Relaxed structures: NbC

The crystal structure of NbC at 10 GPa was changed from zinc blende to wurtzite, P63mc or rocksalt. The composition was held, and the atoms and the lattice relaxed at 10 GPa within each structure's symmetry.

NbC (F-43m), at 10 GPa, relaxed in PBE (GPAW):
{"group": "F-43m", "cell": {"a": 4.759}, "sites": [["C", "4a", 0, 0, 0], ["Nb", "4c", 0.25, 0.25, 0.25]]}

NbC (P63/mmc), at 10 GPa, relaxed in PBE (GPAW):
{"group": "P6_3/mmc", "cell": {"a": 3.643, "c": 4.397}, "sites": [["C", "2d", "1/3", "2/3", 0.75], ["Nb", "2c", "1/3", "2/3", 0.25]]}

NbC (P63mc), at 10 GPa, relaxed in PBE (GPAW):
{"group": "P6_3mc", "cell": {"a": 3.621, "c": 12.832}, "sites": [["C", "2a", 0, 0, 0.3477], ["C", "2b", "1/3", "2/3", 0.0238], ["C", "2b", "1/3", "2/3", 0.6733], ["Nb", "2a", 0, 0, 0.0258], ["Nb", "2b", "1/3", "2/3", 0.1919], ["Nb", "2b", "1/3", "2/3", 0.8606]]}

NbC (Fm-3m), at 10 GPa, relaxed in PBE (GPAW):
{"group": "Fm-3m", "cell": {"a": 4.43}, "sites": [["C", "4b", 0, 0, 0.5], ["Nb", "4a", 0, 0, 0]]}
